Crystal record: Ta2WRu3 (P4/mmm)

This crystal was derived from Ta2NbRu3 (P4/mmm; itself made from TaRu by substitution) by replacing Nb by W.

How was it computed?
PBEsol: plane-wave DFT (VASP), gave the structure
PET-OMat-S: machine-learned potential, relaxed for itself

Computing times, on virtual CPUs of a shared server
Method | k-points | One run
PBEsol (VASP) | 13×13×4 | 2.7 min on 1 CPU
r2SCAN (VASP) | 13×13×4 | 2.8 min on 2 CPUs
PET-OMat-S | n/a | under 1 s on 1 CPU
One run is the wall time to compute the 6-atom cell from scratch, at fixed geometry with those k-points, plus any analysis of its bands, orbitals and charges, which differs between methods.

A machine-learned potential finds that this structure, once disturbed, distorts and gains at least 34 meV per atom. The plasma energy is the unscreened one, from the bands' slopes on the Fermi surface, which was sampled on a fine grid of its own, and not on the k-mesh. It is not the plasmon's energy, which is shifted by transitions between bands. Among metals that have been measured, Drude fits to optical data mostly come within 10% of such values for simple and noble metals. They are up to about 40% lower for transition metals and their compounds, and lower still for strongly correlated ones. The mean over directions is a root mean square. Spin-orbit coupling can matter with Ta and W: in tests on metals with 5d elements, it lowered the plasma energy by 5% typically and 17% at most. The product ρλ of resistivity and mean free path follows from the Fermi surface alone, which was sampled on a fine grid of its own, and not on the k-mesh. It assumes one mean free path λ for all electrons, and gives neither ρ nor λ by itself. The smaller it is, the less resistivity a thin film's or wire's surfaces add. As a guide to real films it is rough: among metals that have been measured, fits to resistivity against thickness match it for some, and are larger for most, at times tenfold. The mean over directions is a harmonic one. Spin-orbit coupling can matter with Ta and W: in tests on W and Pt, it raised ρλ by 10 to 25%.

Where are the atoms?
The crystal is tetragonal, P4/mmm (No. 123), with a = 2.947 Å, c = 10.509 Å. Its sites are W 1d (1/2, 1/2, 1/2); Ru 1a (0, 0, 0), 2g (0, 0, 0.3355); Ta 2h (1/2, 1/2, 0.1659).

What is known of its stability?
At 0 K, PET-OMat-S finds it unstable, with imaginary vibration in a supercell of 24 atoms (down to 48i cm⁻¹).

What does the calculation predict?
Formation energy (eV/atom): PBEsol gives −0.113, PET-OMat-S gives −0.126
Volume per atom (Å³): PBEsol gives 15.21, PET-OMat-S gives 15.69
Drude plasma energy (mean over directions), in eV: PBEsol gives 6.67
Resistivity times mean free path, ρλ (mean over directions), in 10⁻¹⁶ Ω m²: PBEsol gives 6.03

It has no band gap in PBEsol, and the states at the Fermi level are mainly Ru d and Ta d.